Relaxed structures: Pd6Sb2P

One point defect at a time was put into Pd6Sb2P: Pd vacancy (12-fold site); Sb-on-Pd antisite (12-fold site); Pd vacancy (11-fold site). The perfect cell has 27 atoms. Its lattice was held, and the atoms relaxed.

Pd6Sb2P (P31m), relaxed in r2SCAN:
{"group": "P31m", "cell": {"a": 6.91, "c": 3.605}, "sites": [["P", "1a", 0, 0, 0.5004], ["Pd", "3c", 0, 0.38, 0.4998], ["Pd", "3c", 0, 0.757, 0.0003], ["Sb", "2b", "1/3", "2/3", 0.9996]]}

Pd6Sb2P (P31m), relaxed in PBEsol:
{"group": "P31m", "cell": {"a": 6.918, "c": 3.503}, "sites": [["P", "1a", 0, 0, 0.4997], ["Pd", "3c", 0, 0.2444, 0.9997], ["Pd", "3c", 0, 0.6217, 0.5002], ["Sb", "2b", "1/3", "2/3", 0.0003]]}

Pd6Sb2P (P31m), relaxed in r2SCAN+rVV10:
{"group": "P31m", "cell": {"a": 6.927, "c": 3.53}, "sites": [["P", "1a", 0, 0, 0.5004], ["Pd", "3c", 0, 0.3832, 0.4998], ["Pd", "3c", 0, 0.7561, 0.0002], ["Sb", "2b", "1/3", "2/3", 0.9997]]}

A neutral Pd vacancy (12-fold site) in Pd6Sb2P (P31m), 27-atom cell, relaxed in r2SCAN:
26
Lattice="6.91 0 3.6046 -3.455 5.9843 3.6046 -3.455 -5.9843 3.6046" pbc="T T T"
Pd -1.313 -2.183 1.909
P -0.008 0.013 1.882
Pd 2.547 0.045 1.909
Pd -1.26 2.182 1.932
Pd -2.644 -4.489 3.623
Pd 0.894 -1.549 3.648
Pd 5.209 0.046 3.623
Pd -2.628 4.552 3.666
Pd -1.711 -0.009 3.767
Pd 0.863 1.477 3.767
Pd 2.196 -3.804 5.293
Pd -4.462 -0.036 5.325
Pd 2.262 3.846 5.325
Pd -1.289 -2.346 5.371
P 0.084 -0.146 5.368
Pd 2.676 -0.057 5.371
Pd -1.397 2.419 5.389
Pd -1.609 -0.027 7.026
Pd 0.828 1.38 7.026
Sb 0.093 -3.841 7.194
Sb 3.28 -2.001 7.194
Sb -3.449 -1.94 7.191
Sb -3.485 1.917 7.203
Sb 3.404 2.017 7.191
Sb 0.082 3.976 7.203
P -0.012 0.02 8.976

A neutral Pd vacancy (12-fold site) in Pd6Sb2P (P31m), 27-atom cell, relaxed in PBEsol:
26
Lattice="6.9176 0 3.503 -3.4588 5.9908 3.503 -3.4588 -5.9908 3.503" pbc="T T T"
Pd -1.283 -2.148 1.898
P -0.002 0.003 1.879
Pd 2.501 0.037 1.898
Pd -1.25 2.166 1.919
Pd -2.653 -4.502 3.531
Pd 5.225 0.047 3.531
Pd -2.635 4.563 3.537
Pd 0.94 -1.629 3.588
Pd -1.75 0 3.705
Pd 0.876 1.516 3.705
Pd 2.217 -3.839 5.124
Pd -4.495 -0.014 5.129
Pd 2.259 3.886 5.129
Pd -1.309 -2.365 5.22
P 0.109 -0.188 5.195
Pd 2.703 -0.049 5.22
Pd -1.408 2.439 5.213
Pd -1.619 -0.008 6.764
Pd 0.816 1.398 6.764
Sb 0.121 -3.846 7.001
Sb 3.27 -2.028 7.001
Sb -3.465 -1.905 6.984
Sb -3.504 1.882 7.002
Sb 3.382 2.049 6.984
Sb 0.122 3.976 7.002
P -0.014 0.024 8.689

A neutral Pd vacancy (12-fold site) in Pd6Sb2P (P31m), 27-atom cell, relaxed in r2SCAN+rVV10:
26
Lattice="6.9271 0 3.5299 -3.4636 5.999 3.5299 -3.4636 -5.999 3.5299" pbc="T T T"
Pd -1.323 -2.207 1.888
P -0.007 0.011 1.866
Pd 2.573 0.043 1.888
Pd -1.271 2.201 1.919
Pd -2.652 -4.506 3.564
Pd 0.914 -1.583 3.581
Pd 5.228 0.044 3.564
Pd -2.634 4.562 3.589
Pd -1.73 -0.01 3.701
Pd 0.874 1.494 3.701
Pd 2.202 -3.814 5.173
Pd -4.474 -0.029 5.191
Pd 2.262 3.86 5.191
Pd -1.312 -2.366 5.262
P 0.096 -0.167 5.254
Pd 2.705 -0.047 5.262
Pd -1.408 2.439 5.261
Pd -1.629 -0.012 6.851
Pd 0.825 1.405 6.851
Sb 0.113 -3.851 7.048
Sb 3.278 -2.023 7.048
Sb -3.46 -1.928 7.04
Sb 3.4 2.033 7.04
Sb -3.502 1.911 7.052
Sb 0.096 3.988 7.052
P -0.01 0.017 8.774

A neutral Sb-on-Pd antisite (12-fold site) in Pd6Sb2P (P31m), 27-atom cell, relaxed in r2SCAN:
27
Lattice="6.91 0 3.6046 -3.455 5.9843 3.6046 -3.455 -5.9843 3.6046" pbc="T T T"
P -0.02 0.035 1.543
Pd -1.426 -2.426 1.593
Pd 2.814 0.022 1.593
Pd -1.207 2.09 1.817
Pd 0.892 -1.544 2.955
Pd -2.564 -4.702 3.307
Pd 5.354 -0.13 3.307
Pd -1.535 -0.191 3.52
Pd 0.933 1.234 3.52
Sb -3.364 -2.1 3.553
Sb 3.5 1.863 3.553
Sb -3.337 1.775 3.711
Sb 0.132 3.777 3.711
Pd -2.472 4.281 3.734
Pd -1.4 -2.285 5.448
P 0.102 -0.177 5.42
Pd 2.679 0.07 5.448
Pd -1.18 2.044 5.407
Pd 1.338 -2.317 5.539
Pd -3.833 -0.136 5.57
Pd 2.034 3.251 5.57
Sb -3.442 2.059 7.152
Sb -0.062 4.011 7.152
Pd -1.576 -0.074 7.374
Pd 0.852 1.328 7.374
Sb 0.765 -1.325 8.342
P -0.887 1.537 8.948

A neutral Sb-on-Pd antisite (12-fold site) in Pd6Sb2P (P31m), 27-atom cell, relaxed in PBEsol:
27
Lattice="6.9176 0 3.503 -3.4588 5.9908 3.503 -3.4588 -5.9908 3.503" pbc="T T T"
Pd -1.417 -2.417 1.542
P -0.017 0.029 1.495
Pd 2.801 0.019 1.542
Pd -1.196 2.072 1.752
Pd 0.875 -1.515 2.922
Pd -2.555 -4.727 3.193
Pd 5.371 -0.151 3.193
Pd -1.558 -0.192 3.425
Pd 0.946 1.253 3.425
Sb 0.021 -3.919 3.453
Sb -3.345 -2.137 3.482
Sb 3.383 -1.977 3.453
Sb 3.523 1.828 3.482
Sb -3.339 1.79 3.589
Sb 0.12 3.787 3.589
Pd -2.473 4.283 3.635
P 2.559 -4.432 5.184
Pd -1.184 2.05 5.243
Pd -1.358 -2.293 5.322
P 0.106 -0.184 5.259
Pd 2.665 0.03 5.322
Pd 1.345 -2.329 5.437
Pd -3.861 -0.132 5.405
Pd 2.045 3.277 5.405
Pd -1.595 -0.064 7.148
Pd 0.853 1.349 7.148
Sb 0.744 -1.289 8.054

A neutral Sb-on-Pd antisite (12-fold site) in Pd6Sb2P (P31m), 27-atom cell, relaxed in r2SCAN+rVV10:
27
Lattice="6.9271 0 3.5299 -3.4636 5.999 3.5299 -3.4636 -5.999 3.5299" pbc="T T T"
P -0.023 0.04 1.514
Pd -1.431 -2.438 1.558
Pd 2.827 0.02 1.558
Pd -1.212 2.099 1.795
Pd 0.879 -1.522 2.93
Pd -2.565 -4.707 3.246
Pd 5.359 -0.133 3.246
Sb -3.365 -2.118 3.502
Pd -1.558 -0.193 3.458
Pd 0.946 1.253 3.458
Sb 3.517 1.855 3.502
Sb -3.352 1.784 3.625
Sb 0.131 3.795 3.625
Pd -2.477 4.29 3.662
Pd -1.379 -2.333 5.335
P 0.115 -0.198 5.296
Pd 2.71 0.027 5.335
Pd -1.197 2.073 5.278
Pd 1.347 -2.332 5.46
Pd -3.871 -0.132 5.453
Pd 2.05 3.286 5.453
Sb -3.439 2.068 6.993
Sb -0.072 4.012 6.993
Pd -1.583 -0.072 7.192
Pd 0.854 1.335 7.192
Sb 0.756 -1.309 8.136
P -0.892 1.545 8.756

A neutral Pd vacancy (11-fold site) in Pd6Sb2P (P31m), 27-atom cell, relaxed in r2SCAN:
26
Lattice="6.91 0 3.6046 -3.455 5.9843 3.6046 -3.455 -5.9843 3.6046" pbc="T T T"
Pd -1.364 -2.35 1.861
P 0.021 -0.037 1.86
Pd 2.717 0.006 1.861
Pd -1.678 -0.019 3.565
Pd 0.855 1.444 3.565
Pd -2.642 -4.552 3.703
Pd 0.834 -1.445 3.698
Pd 5.263 0.012 3.703
Pd -2.612 4.524 3.775
P -0.083 0.143 5.347
Pd 2.159 -3.739 5.427
Pd -1.439 -2.419 5.371
Pd -4.437 -0.057 5.382
Pd 2.814 0.036 5.371
Pd -1.316 2.279 5.385
Pd 2.268 3.814 5.382
Pd 0.81 -1.403 6.895
Sb 0.046 -3.932 7.221
Sb -3.469 -1.984 7.185
Sb 3.382 -2.006 7.221
Pd -1.694 0.001 7.174
Pd 0.846 1.467 7.174
Sb -3.469 1.968 7.21
Sb 3.453 2.012 7.185
Sb 0.03 3.988 7.21
P 0.01 -0.018 9.046

A neutral Pd vacancy (11-fold site) in Pd6Sb2P (P31m), 27-atom cell, relaxed in PBEsol:
26
Lattice="6.9176 0 3.503 -3.4588 5.9908 3.503 -3.4588 -5.9908 3.503" pbc="T T T"
Pd -1.371 -2.346 1.815
P 0.003 -0.005 1.812
Pd 2.717 0.015 1.815
Pd -1.704 -0.02 3.469
Pd 0.869 1.466 3.469
Pd -2.638 -4.548 3.598
Pd 0.836 -1.448 3.569
Pd 5.258 0.01 3.598
Pd -2.618 4.534 3.687
Pd -1.412 -2.385 5.211
Pd -4.431 -0.05 5.237
Pd 2.772 0.03 5.211
P -0.073 0.127 5.192
Pd -1.308 2.265 5.239
Pd 2.259 3.813 5.237
Pd 2.177 -3.77 5.252
Pd 0.81 -1.402 6.735
Sb 0.064 -3.933 7.023
Sb -3.482 -1.996 6.982
Sb 3.375 -2.022 7.023
Pd -1.711 -0.015 6.962
Pd 0.868 1.474 6.962
Sb -3.466 1.967 7.002
Sb 3.469 2.017 6.982
Sb 0.03 3.985 7.002
P 0.016 -0.028 8.783

A neutral Pd vacancy (11-fold site) in Pd6Sb2P (P31m), 27-atom cell, relaxed in r2SCAN+rVV10:
26
Lattice="6.9271 0 3.5299 -3.4636 5.999 3.5299 -3.4636 -5.999 3.5299" pbc="T T T"
Pd -1.397 -2.379 1.823
P 0 0.001 1.819
Pd 2.758 0.02 1.823
Pd -1.699 -0.023 3.499
Pd 0.869 1.459 3.499
Pd -2.646 -4.558 3.613
Pd 0.835 -1.446 3.584
Pd 5.27 0.013 3.613
Pd -2.621 4.54 3.716
P -0.076 0.132 5.238
Pd 2.153 -3.73 5.294
Pd -1.423 -2.423 5.255
Pd -4.406 -0.039 5.278
Pd 2.81 0.021 5.255
Pd -1.321 2.288 5.285
Pd 2.236 3.796 5.278
Pd 0.81 -1.403 6.791
Sb -3.488 -2 7.027
Pd -1.713 -0.011 7.025
Pd 0.866 1.478 7.025
Sb 3.476 2.021 7.027
Sb 0.063 -3.937 7.087
Sb 3.378 -2.023 7.087
Sb -3.472 1.975 7.056
Sb 0.026 3.994 7.056
P 0.021 -0.036 8.85
